Relaxed structures: Mg4Zn3O7

One point defect at a time was put into Mg4Zn3O7: O vacancy (site 1 of 7); Zn vacancy (site 3 of 3). The perfect cell has 28 atoms. Its lattice was held, and the atoms relaxed.

A neutral O vacancy (site 1 of 7) in Mg4Zn3O7 (Cm), 28-atom cell, relaxed in PBEsol (VASP):
27
Lattice="0 -6.0021 0 6.5227 -1.5005 0.0002 3.7766 1.5005 6.8049" pbc="T T T"
Zn 0.004 -5.995 0.004
O 4.356 -4.484 0.487
O 4.415 -1.515 0.475
Zn 2.369 -4.463 0.972
Zn 2.37 -1.528 0.984
O 6.827 -6.003 1.503
O 6.83 -3 1.501
Mg 4.774 -5.977 1.902
Mg 4.787 -3.022 1.908
O 2.727 -2.995 2.5
O 2.731 -0.003 2.463
Mg 7.179 -4.502 2.939
Mg 7.202 -1.499 2.926
O 5.127 -1.5 3.341
O 5.134 -4.499 3.377
Mg 3.112 -4.503 3.894
Mg 3.102 -1.499 3.892
O 7.555 -6.02 4.399
O 7.547 -2.987 4.395
Zn 5.488 -2.964 4.868
Zn 5.503 -0.043 4.867
O 3.381 -3.002 5.335
O 3.41 -0.001 5.32
Mg 7.97 -1.522 5.844
Mg 7.882 -4.484 5.859
O 5.82 -4.516 6.304
Zn 4.22 -1.504 6.699

A neutral Zn vacancy (site 3 of 3) in Mg4Zn3O7 (Cm), 28-atom cell, spin-polarized, relaxed in PBEsol (VASP):
27
Lattice="0 -6.0021 0 6.5227 -1.5005 0.0002 3.7766 1.5005 6.8049" pbc="T T T"
O 4.475 -4.515 0.469
O 4.408 -1.491 0.471
Zn 2.373 -1.498 0.954
Zn 2.394 -4.505 1.057
O 6.826 -6.009 1.495
O 6.899 -2.986 1.461
Mg 4.798 -2.999 1.878
Mg 4.818 -6.003 1.97
O 2.727 -3.002 2.419
O 2.768 0.006 2.464
Mg 7.172 -4.536 2.984
Mg 7.165 -1.462 2.988
O 5.134 -4.411 3.301
O 5.12 -1.585 3.297
Mg 3.188 -4.536 3.935
Mg 3.17 -1.468 3.926
O 7.692 -5.995 4.349
O 7.567 -3.004 4.367
Zn 5.489 -3 4.781
O 3.436 -2.999 5.331
O 3.311 -0.01 5.398
Mg 7.857 -4.528 5.802
Mg 7.823 -1.468 5.795
O 5.869 -4.389 6.437
O 5.845 -1.627 6.417
Zn 3.818 1.464 6.745
Zn 3.807 -1.471 6.753
